Relaxed structures: SrPt5

In SrPt5, one Pt atom in 30 (6-fold site) was replaced by Al, Co or Ni. All runs used one cell of 36 atoms, in which the atoms and the lattice relaxed.

SrPt5 (P6/mmm), relaxed in r2SCAN:
{"group": "P6/mmm", "cell": {"a": 5.445, "c": 4.365}, "sites": [["Pt", "2c", "1/3", "2/3", 0], ["Pt", "3g", 0, 0.5, 0.5], ["Sr", "1a", 0, 0, 0]]}

SrPt5 (P6/mmm), relaxed in r2SCAN+rVV10:
{"group": "P6/mmm", "cell": {"a": 5.418, "c": 4.354}, "sites": [["Pt", "2c", "1/3", "2/3", 0], ["Pt", "3g", 0, 0.5, 0.5], ["Sr", "1a", 0, 0, 0]]}

SrPt5 (P6/mmm), relaxed in HSE06:
{"group": "P6/mmm", "cell": {"a": 5.43, "c": 4.364}, "sites": [["Pt", "2c", "1/3", "2/3", 0], ["Pt", "3g", 0, 0.5, 0.5], ["Sr", "1a", 0, 0, 0]]}

Al substituting for Pt (6-fold site) in SrPt5 (P6/mmm), 1 in 30, relaxed in r2SCAN:
{"group": "P-62m", "cell": {"a": 9.457, "c": 8.683}, "sites": [["Al", "1a", 0, 0, 0], ["Pt", "1b", 0, 0, 0.5], ["Pt", "2c", "1/3", "2/3", 0], ["Pt", "2d", "1/3", "2/3", 0.5], ["Pt", "3f", 0, 0.3272, 0], ["Pt", "3g", 0, 0.3328, 0.5], ["Pt", "6i", 0, 0.1635, 0.2449], ["Pt", "12l", 0.1666, 0.4987, 0.2497], ["Sr", "3f", 0, 0.6562, 0], ["Sr", "3g", 0, 0.6654, 0.5]]}

Al substituting for Pt (6-fold site) in SrPt5 (P6/mmm), 1 in 30, relaxed in PBEsol:
{"group": "P-62m", "cell": {"a": 9.38, "c": 8.657}, "sites": [["Al", "1a", 0, 0, 0], ["Pt", "1b", 0, 0, 0.5], ["Pt", "2c", "1/3", "2/3", 0], ["Pt", "2d", "1/3", "2/3", 0.5], ["Pt", "3f", 0, 0.6717, 0], ["Pt", "3g", 0, 0.6674, 0.5], ["Pt", "6i", 0, 0.8359, 0.2457], ["Pt", "12l", 0.1666, 0.6675, 0.2497], ["Sr", "3f", 0, 0.3428, 0], ["Sr", "3g", 0, 0.3347, 0.5]]}

Al substituting for Pt (6-fold site) in SrPt5 (P6/mmm), 1 in 30, relaxed in r2SCAN+rVV10:
{"group": "P-62m", "cell": {"a": 9.409, "c": 8.662}, "sites": [["Al", "1a", 0, 0, 0], ["Pt", "1b", 0, 0, 0.5], ["Pt", "2c", "1/3", "2/3", 0], ["Pt", "2d", "1/3", "2/3", 0.5], ["Pt", "3f", 0, 0.3277, 0], ["Pt", "3g", 0, 0.3327, 0.5], ["Pt", "6i", 0, 0.1637, 0.2451], ["Pt", "12l", 0.1666, 0.4988, 0.2497], ["Sr", "3f", 0, 0.6567, 0], ["Sr", "3g", 0, 0.6654, 0.5]]}

Co substituting for Pt (6-fold site) in SrPt5 (P6/mmm), 1 in 30, spin-polarized, relaxed in r2SCAN:
{"group": "P-62m", "cell": {"a": 9.427, "c": 8.702}, "sites": [["Co", "1a", 0, 0, 0], ["Pt", "1b", 0, 0, 0.5], ["Pt", "2c", "1/3", "2/3", 0], ["Pt", "2d", "1/3", "2/3", 0.5], ["Pt", "3f", 0, 0.3287, 0], ["Pt", "3g", 0, 0.3325, 0.5], ["Pt", "6i", 0, 0.1636, 0.2459], ["Pt", "12l", 0.1667, 0.4988, 0.2496], ["Sr", "3f", 0, 0.6634, 0], ["Sr", "3g", 0, 0.6657, 0.5]]}

Co substituting for Pt (6-fold site) in SrPt5 (P6/mmm), 1 in 30, spin-polarized, relaxed in PBEsol:
{"group": "P-62m", "cell": {"a": 9.352, "c": 8.656}, "sites": [["Co", "1a", 0, 0, 0], ["Pt", "1b", 0, 0, 0.5], ["Pt", "2c", "1/3", "2/3", 0], ["Pt", "2d", "1/3", "2/3", 0.5], ["Pt", "3f", 0, 0.6689, 0], ["Pt", "3g", 0, 0.671, 0.5], ["Pt", "6i", 0, 0.8363, 0.2439], ["Pt", "12l", 0.1668, 0.6681, 0.2501], ["Sr", "3f", 0, 0.3349, 0], ["Sr", "3g", 0, 0.3353, 0.5]]}

Co substituting for Pt (6-fold site) in SrPt5 (P6/mmm), 1 in 30, spin-polarized, relaxed in r2SCAN+rVV10:
{"group": "P-62m", "cell": {"a": 9.38, "c": 8.676}, "sites": [["Co", "1a", 0, 0, 0], ["Pt", "1b", 0, 0, 0.5], ["Pt", "2c", "1/3", "2/3", 0], ["Pt", "2d", "1/3", "2/3", 0.5], ["Pt", "3f", 0, 0.6704, 0], ["Pt", "3g", 0, 0.6682, 0.5], ["Pt", "6i", 0, 0.8363, 0.2454], ["Pt", "12l", 0.1667, 0.6679, 0.2498], ["Sr", "3f", 0, 0.3359, 0], ["Sr", "3g", 0, 0.3345, 0.5]]}

Ni substituting for Pt (6-fold site) in SrPt5 (P6/mmm), 1 in 30, relaxed in r2SCAN:
{"group": "P-62m", "cell": {"a": 9.423, "c": 8.685}, "sites": [["Ni", "1a", 0, 0, 0], ["Pt", "1b", 0, 0, 0.5], ["Pt", "2c", "1/3", "2/3", 0], ["Pt", "2d", "1/3", "2/3", 0.5], ["Pt", "3f", 0, 0.3318, 0], ["Pt", "3g", 0, 0.3268, 0.5], ["Pt", "6i", 0, 0.1637, 0.2435], ["Pt", "12l", 0.1666, 0.4987, 0.2503], ["Sr", "3f", 0, 0.6675, 0], ["Sr", "3g", 0, 0.6639, 0.5]]}

Ni substituting for Pt (6-fold site) in SrPt5 (P6/mmm), 1 in 30, relaxed in PBEsol:
{"group": "P-62m", "cell": {"a": 9.346, "c": 8.655}, "sites": [["Ni", "1a", 0, 0, 0], ["Pt", "1b", 0, 0, 0.5], ["Pt", "2c", "1/3", "2/3", 0], ["Pt", "2d", "1/3", "2/3", 0.5], ["Pt", "3f", 0, 0.3329, 0], ["Pt", "3g", 0, 0.3266, 0.5], ["Pt", "6i", 0, 0.1639, 0.2437], ["Pt", "12l", 0.1666, 0.4989, 0.2505], ["Sr", "3f", 0, 0.6684, 0], ["Sr", "3g", 0, 0.6639, 0.5]]}

Ni substituting for Pt (6-fold site) in SrPt5 (P6/mmm), 1 in 30, relaxed in r2SCAN+rVV10:
{"group": "P-62m", "cell": {"a": 9.376, "c": 8.662}, "sites": [["Ni", "1a", 0, 0, 0], ["Pt", "1b", 0, 0, 0.5], ["Pt", "2c", "1/3", "2/3", 0], ["Pt", "2d", "1/3", "2/3", 0.5], ["Pt", "3f", 0, 0.6677, 0], ["Pt", "3g", 0, 0.6734, 0.5], ["Pt", "6i", 0, 0.8363, 0.2433], ["Pt", "12l", 0.1666, 0.6679, 0.2504], ["Sr", "3f", 0, 0.3322, 0], ["Sr", "3g", 0, 0.3361, 0.5]]}

Ni substituting for Pt (6-fold site) in SrPt5 (P6/mmm), 1 in 30, relaxed in HSE06:
{"group": "P-62m", "cell": {"a": 9.399, "c": 8.683}, "sites": [["Ni", "1a", 0, 0, 0], ["Pt", "1b", 0, 0, 0.5], ["Pt", "2c", "1/3", "2/3", 0], ["Pt", "2d", "1/3", "2/3", 0.5], ["Pt", "3f", 0, 0.3328, 0], ["Pt", "3g", 0, 0.3275, 0.5], ["Pt", "6i", 0, 0.1638, 0.2433], ["Pt", "12l", 0.1667, 0.4987, 0.2499], ["Sr", "3f", 0, 0.6684, 0], ["Sr", "3g", 0, 0.6642, 0.5]]}
